Relaxed structures: Au8Ag3

Films of Au8Ag3 with (100) faces were cut to different thicknesses. Each has the bulk's composition, and bare surfaces. Indices refer to the conventional cell of the ordered crystal (C2/m). On the cubic axes of the simpler crystal in which Ag and Au aren't told apart, (100) is of the type {510}. The in-plane lattice was held at the bulk's, and all atoms relaxed.

The (100) surface of Au8Ag3 (C2/m), 4.4 Å film, relaxed in r2SCAN:
11
Lattice="4.1049 0 0 0 10.4908 0 0 0 16.9984" pbc="T T F"
Au 0 8.694 6.738
Au 2.052 6.82 7.104
Ag 2.052 2.927 7.506
Au 0 5.008 7.509
Au 0 0.825 7.714
Ag 2.052 9.283 8.499
Au 0 7.25 9.284
Au 0 3.066 9.489
Ag 2.052 5.148 9.493
Au 2.052 1.255 9.895
Au 0 9.871 10.26

The (100) surface of Au8Ag3 (C2/m), 4.4 Å film, relaxed in PBEsol:
11
Lattice="4.0592 0 0 0 10.3881 0 0 0 16.9984" pbc="T T F"
Au 0 8.613 6.76
Au 2.03 6.749 7.139
Ag 2.03 2.904 7.529
Au 0 4.932 7.485
Au 0 0.83 7.756
Ag 2.03 9.192 8.499
Au 0 7.166 9.243
Au 0 3.064 9.513
Ag 2.03 5.092 9.469
Au 2.03 1.247 9.859
Au 0 9.77 10.238

The (100) surface of Au8Ag3 (C2/m), 8.8 Å film, relaxed in r2SCAN:
22
Lattice="4.1049 0 0 0 10.4908 0 0 0 21.4028" pbc="T T F"
Au 0 8.782 6.692
Au 2.052 6.847 6.944
Au 0 4.91 7.319
Ag 2.052 2.867 7.607
Au 0 0.862 7.955
Ag 2.052 9.41 8.43
Au 0 7.237 8.995
Ag 2.052 5.199 9.324
Au 0 3.199 9.625
Au 2.052 1.251 10.06
Au 0 9.683 10.474
Au 2.052 7.675 10.929
Au 0 5.616 11.343
Au 2.052 3.668 11.778
Ag 0 1.668 12.078
Au 2.052 10.12 12.408
Ag 0 7.948 12.973
Au 2.052 6.005 13.448
Ag 0 4 13.796
Au 2.052 1.957 14.083
Au 0 0.02 14.458
Au 2.052 8.576 14.711

The (100) surface of Au8Ag3 (C2/m), 8.8 Å film, relaxed in PBEsol:
22
Lattice="4.0592 0 0 0 10.3881 0 0 0 21.4028" pbc="T T F"
Au 0 8.698 6.727
Au 2.03 6.781 6.989
Au 0 4.858 7.359
Ag 2.03 2.841 7.656
Au 0 0.85 8.001
Ag 2.03 9.298 8.463
Au 0 7.163 9.008
Ag 2.03 5.158 9.344
Au 0 3.18 9.649
Au 2.03 1.233 10.054
Au 0 9.59 10.472
Au 2.03 7.598 10.931
Au 0 5.566 11.349
Au 2.03 3.62 11.754
Ag 0 1.642 12.058
Au 2.03 10.024 12.394
Ag 0 7.89 12.939
Au 2.03 5.949 13.402
Ag 0 3.958 13.746
Au 2.03 1.942 14.044
Au 0 0.018 14.414
Au 2.03 8.49 14.676

The (100) surface of Au8Ag3 (C2/m), 13.2 Å film, relaxed in r2SCAN:
33
Lattice="4.1049 0 0 0 10.4908 0 0 0 25.8072" pbc="T T F"
Au 0 8.803 6.669
Au 2.052 6.854 6.924
Au 0 4.913 7.295
Ag 2.052 2.874 7.576
Au 0 0.865 7.942
Ag 2.052 9.396 8.433
Au 0 7.262 8.974
Ag 2.052 5.221 9.284
Au 0 3.189 9.59
Au 2.052 1.225 10.054
Au 0 9.711 10.479
Au 2.052 7.684 10.918
Au 0 5.616 11.304
Au 2.052 3.631 11.675
Ag 0 1.648 12.084
Au 2.052 10.121 12.484
Ag 0 8.075 12.904
Au 2.052 6.029 13.323
Ag 0 4.011 13.723
Au 2.052 2.028 14.132
Au 0 0.043 14.503
Au 2.052 8.466 14.889
Au 0 6.438 15.328
Au 2.052 4.434 15.753
Au 0 2.47 16.218
Ag 2.052 0.438 16.524
Au 0 8.888 16.833
Ag 2.052 6.754 17.374
Au 0 4.794 17.865
Ag 2.052 2.785 18.231
Au 0 0.746 18.512
Au 2.052 9.296 18.883
Au 0 7.347 19.138

The (100) surface of Au8Ag3 (C2/m), 13.2 Å film, relaxed in PBEsol:
33
Lattice="4.0592 0 0 0 10.3881 0 0 0 25.8072" pbc="T T F"
Au 0 8.706 6.722
Au 2.03 6.775 6.988
Au 0 4.847 7.358
Ag 2.03 2.831 7.651
Au 0 0.84 8.015
Ag 2.03 9.279 8.483
Au 0 7.178 9.004
Ag 2.03 5.164 9.327
Au 0 3.158 9.642
Au 2.03 1.204 10.08
Au 0 9.606 10.497
Au 2.03 7.602 10.938
Au 0 5.563 11.325
Au 2.03 3.591 11.692
Ag 0 1.626 12.091
Au 2.03 10.019 12.484
Ag 0 7.996 12.904
Au 2.03 5.973 13.323
Ag 0 3.977 13.716
Au 2.03 2.012 14.115
Au 0 0.04 14.483
Au 2.03 8.389 14.869
Au 0 6.386 15.311
Au 2.03 4.399 15.727
Au 0 2.445 16.165
Ag 2.03 0.439 16.481
Au 0 8.814 16.803
Ag 2.03 6.712 17.324
Au 0 4.763 17.792
Ag 2.03 2.772 18.156
Au 0 0.757 18.449
Au 2.03 9.216 18.819
Au 0 7.286 19.086
